Ta2Hf2GeSi (P4mm)

Ta2Hf2GeSi was built from Ta2V2GeSi (P4mm) by replacing V by Hf.

We optimised the atoms and lattice with plane-wave r2SCAN in our DFT code, keeping the symmetry. We then ran LDA (GPAW) on the result. For comparison we relaxed it with the hybrid HSE06 (our DFT code) and the machine-learned potential PET-MAD-S 1.6.

Computing times, on virtual CPUs of a shared Intel Xeon server
Method | k-points | One run
r2SCAN (our DFT code) | 11×11×6 | 2.9 min on 2 CPUs
LDA (GPAW) | 11×11×6 | not given
r2SCAN+SOC (our DFT code) | 11×11×6 | 5.3 min on 4 CPUs
HSE06 (our DFT code) | 9×9×5 | 4.1 min on 8 CPUs
PET-MAD-S 1.6 | n/a | 1.2 s on 1 CPU
One run is the wall time to compute the 6-atom cell from scratch, at fixed geometry with those k-points, plus any analysis of its bands, orbitals and charges, which differs between methods.

HSE06 tends to make a metal's bands too wide and its moments too large, so a GGA is often nearer to measurement. The density of states is a broadened average over interpolated bands, and can be 20% or more from the value at the Fermi level itself.

{"space_group": "P4mm (No. 99)", "abc_angstrom": [3.783, 3.783, 7.386], "angles": [90, 90, 90], "sites": [["Si", "1b", 0.5, 0.5, 0.9203], ["Hf", "2c", 0, 0.5, 0.6474], ["Ge", "1a", 0, 0, 0.3644], ["Ta", "1a", 0, 0, 0.006], ["Ta", "1b", 0.5, 0.5, 0.2698]]}

Property | r2SCAN | HSE06 | PET-MAD-S 1.6 | LDA
Formation energy (eV/atom) | −0.257 | −0.262 | −0.287 | n/a
Volume per atom (Å³) | 17.62 | 17.68 | 17.54 | n/a
Bulk modulus (GPa) | n/a | n/a | 154 | n/a
Density of states at E_F (states/eV per atom) | 0.57 | 0.47 | n/a | 0.65
Highest phonon at Γ (cm⁻¹) | 386 | 397 | 387 | n/a

It has no band gap in r2SCAN, and the states at the Fermi level are mainly Ta d and Hf d. It has none in HSE06 either.

At 0 K, r2SCAN finds no imaginary vibration at the zone centre.